Relaxed structures: HfSiC2

One point defect at a time was put into HfSiC2: Si-on-C antisite (next to 3 Hf and 1 Si); H interstitial. The perfect cell has 28 atoms. Its lattice was held, and the atoms relaxed.

A neutral H interstitial in HfSiC2 (R3m), 28-atom cell, relaxed in r2SCAN (VASP):
{"group": "R3", "cell": {"a": 8.731, "c": 16.667}, "sites": [["C", "3a", 0, 0, 0.5162], ["C", "3a", 0, 0, 0.99], ["C", "9b", 0.0454, 0.8094, 0.664], ["C", "9b", 0.0459, 0.8124, 0.1812], ["C", "9b", 0.1422, 0.4318, 0.997], ["C", "9b", 0.1424, 0.427, 0.517], ["H", "3a", 0, 0, 0.9241], ["Hf", "3a", 0, 0, 0.1247], ["Hf", "9b", 0.0482, 0.8098, 0.7976], ["Hf", "9b", 0.1434, 0.4287, 0.1305], ["Si", "3a", 0, 0, 0.6291], ["Si", "9b", 0.045, 0.8089, 0.2946], ["Si", "9b", 0.1292, 0.4107, 0.6295]]}

A neutral H interstitial in HfSiC2 (R3m), 28-atom cell, relaxed in PBEsol (Quantum ESPRESSO):
{"group": "R3", "cell": {"a": 8.681, "c": 16.68}, "sites": [["C", "3a", 0, 0, 0.0128], ["C", "3a", 0, 0, 0.4853], ["C", "9b", 0.0443, 0.235, 0.6714], ["C", "9b", 0.0486, 0.2392, 0.1512], ["C", "9b", 0.1421, 0.7115, 0.0045], ["C", "9b", 0.1463, 0.7128, 0.4871], ["H", "3a", 0, 0, 0.08], ["Hf", "3a", 0, 0, 0.8782], ["Hf", "9b", 0.0477, 0.2379, 0.5385], ["Hf", "9b", 0.143, 0.7148, 0.8714], ["Si", "3a", 0, 0, 0.3722], ["Si", "9b", 0.0516, 0.2548, 0.0384], ["Si", "9b", 0.1423, 0.7118, 0.3735]]}
